Relaxed structures: Cu3AsS4

In Cu3AsS4, one As atom in 4 was replaced by V or Pd. All runs used one cell of 32 atoms, in which the atoms and the lattice relaxed.

Cu3AsS4 (P-43m), relaxed in r2SCAN+rVV10+SOC:
{"group": "P-43m", "cell": {"a": 5.236}, "sites": [["As", "1a", 0, 0, 0], ["Cu", "3c", 0, 0.5, 0.5], ["S", "4e", 0.2529, 0.2529, 0.2529]]}

V substituting for As in Cu3AsS4 (P-43m), 1 in 4, relaxed in r2SCAN:
{"group": "I-43m", "cell": {"a": 10.487}, "sites": [["As", "6b", 0, 0, 0.5], ["Cu", "24g", 0.0022, 0.2501, 0.7499], ["S", "8c", 0.1211, 0.1211, 0.8789], ["S", "24g", 0.1247, 0.1247, 0.373], ["V", "2a", 0, 0, 0]]}

V substituting for As in Cu3AsS4 (P-43m), 1 in 4, relaxed in PBEsol:
{"group": "I-43m", "cell": {"a": 10.415}, "sites": [["As", "6b", 0, 0, 0.5], ["Cu", "24g", 0.0026, 0.2507, 0.7493], ["S", "8c", 0.1215, 0.1215, 0.8785], ["S", "24g", 0.1265, 0.1265, 0.3703], ["V", "2a", 0, 0, 0]]}

V substituting for As in Cu3AsS4 (P-43m), 1 in 4, relaxed in r2SCAN+rVV10+SOC:
{"group": "I-43m", "cell": {"a": 10.441}, "sites": [["As", "6b", 0, 0, 0.5], ["Cu", "24g", 0.0024, 0.2503, 0.7497], ["S", "8c", 0.1214, 0.1214, 0.8786], ["S", "24g", 0.1248, 0.1248, 0.3728], ["V", "2a", 0, 0, 0]]}

V substituting for As in Cu3AsS4 (P-43m), 1 in 4, relaxed in HSE06:
{"group": "I-43m", "cell": {"a": 10.549}, "sites": [["As", "6b", 0, 0, 0.5], ["Cu", "24g", 0.0027, 0.2502, 0.7498], ["S", "8c", 0.1187, 0.1187, 0.8813], ["S", "24g", 0.121, 0.121, 0.3766], ["V", "2a", 0, 0, 0]]}

V substituting for As in Cu3AsS4 (P-43m), 1 in 4, relaxed in HSE12s:
{"group": "I-43m", "cell": {"a": 10.578}, "sites": [["As", "6b", 0, 0, 0.5], ["Cu", "24g", 0.0029, 0.2502, 0.7498], ["S", "8c", 0.1175, 0.1175, 0.8825], ["S", "24g", 0.1195, 0.1195, 0.3781], ["V", "2a", 0, 0, 0]]}

Pd substituting for As in Cu3AsS4 (P-43m), 1 in 4, relaxed in r2SCAN:
{"group": "I-43m", "cell": {"a": 10.509}, "sites": [["As", "6b", 0, 0, 0.5], ["Cu", "24g", 0.0047, 0.2493, 0.7507], ["Pd", "2a", 0, 0, 0], ["S", "8c", 0.1282, 0.1282, 0.8718], ["S", "24g", 0.1261, 0.1261, 0.3726]]}

Pd substituting for As in Cu3AsS4 (P-43m), 1 in 4, relaxed in PBEsol:
{"group": "I-43m", "cell": {"a": 10.432}, "sites": [["As", "6b", 0, 0, 0.5], ["Cu", "24g", 0.004, 0.2494, 0.7506], ["Pd", "2a", 0, 0, 0], ["S", "8c", 0.1278, 0.1278, 0.8722], ["S", "24g", 0.128, 0.128, 0.3705]]}

Pd substituting for As in Cu3AsS4 (P-43m), 1 in 4, relaxed in r2SCAN+rVV10+SOC:
{"group": "I-43m", "cell": {"a": 10.462}, "sites": [["As", "6b", 0, 0, 0.5], ["Cu", "24g", 0.0044, 0.2494, 0.7506], ["Pd", "2a", 0, 0, 0], ["S", "8c", 0.1282, 0.1282, 0.8718], ["S", "24g", 0.1263, 0.1263, 0.3724]]}

Pd substituting for As in Cu3AsS4 (P-43m), 1 in 4, relaxed in HSE06:
{"group": "I-43m", "cell": {"a": 10.553}, "sites": [["As", "6b", 0, 0, 0.5], ["Cu", "24g", 0.0063, 0.2497, 0.7503], ["Pd", "2a", 0, 0, 0], ["S", "8c", 0.1262, 0.1262, 0.8738], ["S", "24g", 0.1217, 0.1217, 0.3762]]}

Pd substituting for As in Cu3AsS4 (P-43m), 1 in 4, relaxed in HSE12s:
{"group": "I-43m", "cell": {"a": 10.576}, "sites": [["As", "6b", 0, 0, 0.5], ["Cu", "24g", 0.0067, 0.2498, 0.7502], ["Pd", "2a", 0, 0, 0], ["S", "8c", 0.1252, 0.1252, 0.8748], ["S", "24g", 0.1201, 0.1201, 0.3777]]}
